Relaxed structures: La2Pd3AuGa4

One point defect at a time was put into La2Pd3AuGa4: Ga vacancy (site 2 of 3); Au-on-La antisite. The perfect cell has 30 atoms. Its lattice was held, and the atoms relaxed.

La2Pd3AuGa4 (P-4m2), relaxed in r2SCAN (VASP):
{"group": "P-4m2", "cell": {"a": 4.456, "c": 10.042}, "sites": [["Au", "1b", 0.5, 0.5, 0], ["Ga", "1c", 0.5, 0.5, 0.5], ["Ga", "1d", 0, 0, 0.5], ["Ga", "2g", 0, 0.5, 0.1302], ["La", "2g", 0, 0.5, 0.7475], ["Pd", "1a", 0, 0, 0], ["Pd", "2g", 0, 0.5, 0.3764]]}

La2Pd3AuGa4 (P-4m2), relaxed in PBEsol (VASP):
{"group": "P-4m2", "cell": {"a": 4.414, "c": 9.97}, "sites": [["Au", "1b", 0.5, 0.5, 0], ["Ga", "1c", 0.5, 0.5, 0.5], ["Ga", "1d", 0, 0, 0.5], ["Ga", "2g", 0, 0.5, 0.1312], ["La", "2g", 0, 0.5, 0.7477], ["Pd", "1a", 0, 0, 0], ["Pd", "2g", 0, 0.5, 0.3765]]}

A neutral Ga vacancy (site 2 of 3) in La2Pd3AuGa4 (P-4m2), 30-atom cell, relaxed in r2SCAN (VASP):
{"group": "C222", "cell": {"a": 6.301, "b": 18.904, "c": 10.042}, "sites": [["Au", "2b", 0, 0.5, 0], ["Au", "4g", 0, 0.1595, 0], ["Ga", "2c", 0, 0.5, 0.5], ["Ga", "4h", 0, 0.1735, 0.5], ["Ga", "4h", 0, 0.3285, 0.5], ["Ga", "4k", 0.25, 0.25, 0.1159], ["Ga", "8l", 0.2488, 0.0788, 0.8592], ["La", "4k", 0.25, 0.25, 0.7575], ["La", "8l", 0.2472, 0.0834, 0.2602], ["Pd", "2a", 0, 0, 0], ["Pd", "4g", 0, 0.3409, 0], ["Pd", "4k", 0.25, 0.25, 0.3629], ["Pd", "8l", 0.2409, 0.0836, 0.6098]]}

A neutral Ga vacancy (site 2 of 3) in La2Pd3AuGa4 (P-4m2), 30-atom cell, relaxed in PBEsol (VASP):
{"group": "C222", "cell": {"a": 6.242, "b": 18.727, "c": 9.97}, "sites": [["Au", "2b", 0, 0.5, 0], ["Au", "4g", 0, 0.1594, 0], ["Ga", "2c", 0, 0.5, 0.5], ["Ga", "4h", 0, 0.1741, 0.5], ["Ga", "4h", 0, 0.3334, 0.5], ["Ga", "4k", 0.25, 0.25, 0.1182], ["Ga", "8l", 0.2491, 0.4203, 0.8559], ["La", "4k", 0.25, 0.25, 0.7565], ["La", "8l", 0.2465, 0.0834, 0.2578], ["Pd", "2a", 0, 0, 0], ["Pd", "4g", 0, 0.3405, 0], ["Pd", "4k", 0.25, 0.25, 0.3661], ["Pd", "8l", 0.2231, 0.078, 0.6046]]}

A neutral Au-on-La antisite in La2Pd3AuGa4 (P-4m2), 30-atom cell, relaxed in r2SCAN (VASP):
30
Lattice="4.4558 4.4558 0 -8.9115 4.4558 0 0 0 10.0419" pbc="T T T"
Au -6.609 6.52 0.045
Au -2.303 2.239 0.06
Pd -4.428 8.813 0.083
Ga 2.165 4.377 1.19
Ga -6.634 4.347 1.385
Ga -2.32 4.482 1.375
Au -0.05 3.407 2.46
La -4.476 6.684 2.547
La -0.011 6.637 2.584
Pd 2.258 4.382 3.712
Pd -6.741 4.448 3.84
Pd -2.288 4.353 3.88
Ga -0.066 0.124 5.014
Ga -2.038 2.1 5.015
Ga 2.097 2.223 5.039
Ga 0.037 4.255 5.043
Ga -4.504 4.493 5.033
Ga -2.269 6.648 5.019
Pd 0.065 6.62 6.08
Pd -4.527 6.752 6.219
Pd 0.018 2.188 6.511
La -6.722 4.432 7.502
La -2.216 4.421 7.478
La 2.207 4.426 7.599
Ga -4.49 2.258 8.594
Ga -4.422 6.637 8.704
Ga -0.003 2.21 8.976
Pd -0.123 4.567 9.949
Pd -4.457 4.393 10.011
Au -2.22 6.66 10.024

A neutral Au-on-La antisite in La2Pd3AuGa4 (P-4m2), 30-atom cell, relaxed in PBEsol (VASP):
30
Lattice="4.4139 4.4139 0 -8.8279 4.4139 0 0 0 9.9704" pbc="T T T"
Au -6.508 6.434 0.04
Au -2.309 2.234 0.054
Pd -4.362 8.697 0.063
Ga 2.149 4.327 1.151
Ga -6.563 4.299 1.415
Ga -2.311 4.455 1.38
Au -0.043 3.297 2.42
La -4.441 6.627 2.542
La -0.006 6.554 2.565
Pd 2.222 4.358 3.653
Pd -2.23 4.307 3.847
Pd -6.675 4.405 3.845
Ga -0.079 0.148 4.975
Ga -2.013 2.081 4.986
Ga 2.04 2.224 4.995
Ga 0.046 4.209 5.014
Ga -4.438 4.439 4.995
Ga -2.242 6.569 4.988
Pd 0.073 6.549 6.031
Pd -4.505 6.698 6.133
Pd 0.006 2.177 6.521
La -6.675 4.402 7.426
La -2.184 4.372 7.429
La 2.189 4.394 7.561
Ga -4.465 2.265 8.507
Ga -4.37 6.551 8.592
Ga 0.007 2.206 8.976
Pd -4.42 4.356 9.946
Pd -0.141 4.573 9.901
Au -2.212 6.613 9.948
